BaPbHf2O6 (Pmm2)

This crystal was modelled from BaPbSn2O6 (Pmm2; itself made from PbTiO3 by substitution) by replacing Sn by Hf.

Structure relaxed by PBEsol in the program VASP. Also run on that structure: the hybrid PBE0@PBE (GPAW) and r2SCAN (VASP). Relaxed separately: the machine-learned potential MACE-MPA-0+D3(BJ).

Computing times, on virtual CPUs of a shared server
Method | k-points | One run
PBEsol (VASP) | 7×3×7 | not given
r2SCAN (VASP) | 7×3×7 | not given
PBE0@PBE (GPAW) | 4×2×4 | 7.2 min on 4 CPUs
MACE-MPA-0+D3(BJ) | n/a | under 1 s on 1 CPU
One run is the wall time to compute the 10-atom cell from scratch, at fixed geometry with those k-points, plus any analysis of its bands, orbitals and charges, which differs between methods.

Spin-orbit coupling is left out of the properties listed below, though the crystal holds Pb.

data_BaPbHf2O6
_symmetry_space_group_name_H-M 'Pmm2'
_symmetry_Int_Tables_number 25
_cell_length_a 4.139
_cell_length_b 8.266
_cell_length_c 4.152
_cell_angle_alpha 90
_cell_angle_beta 90
_cell_angle_gamma 90
loop_
_atom_site_label
_atom_site_fract_x
_atom_site_fract_y
_atom_site_fract_z
O1 0.5 0 0.4683
O2 0 0.2547 0.4865
O3 0.5 0.2439 0.9679
O4 0.5 0.5 0.5082
Hf1 0.5 0.2508 0.4544
Ba1 0 0 0.9568
Pb1 0 0.5 0.8688

Hf has 6 O at 2.02 to 2.13 Å; Pb has 4 O at 2.55 to 2.57 Å.

Band gap (eV): PBEsol gives 3.52, PBE0@PBE gives 5.71, r2SCAN gives 4.07
Formation energy (eV/atom): PBEsol gives −3.070, MACE-MPA-0+D3(BJ) gives −3.204
Volume per atom (Å³): PBEsol gives 14.20, MACE-MPA-0+D3(BJ) gives 14.52
Bulk modulus (GPa): MACE-MPA-0+D3(BJ) gives 161
Harmonic-mean electron mass (m_e): PBEsol gives 0.925

In PBEsol the gap is indirect; the valence edge is mainly O p; the conduction edge is mainly Pb p and O p.

A sample of this composition has been made, with a cell that fits Pm-3m (Ma et al., 2022).

At 0 K, MACE-MPA-0+D3(BJ) finds no imaginary vibration in a supercell of 40 atoms.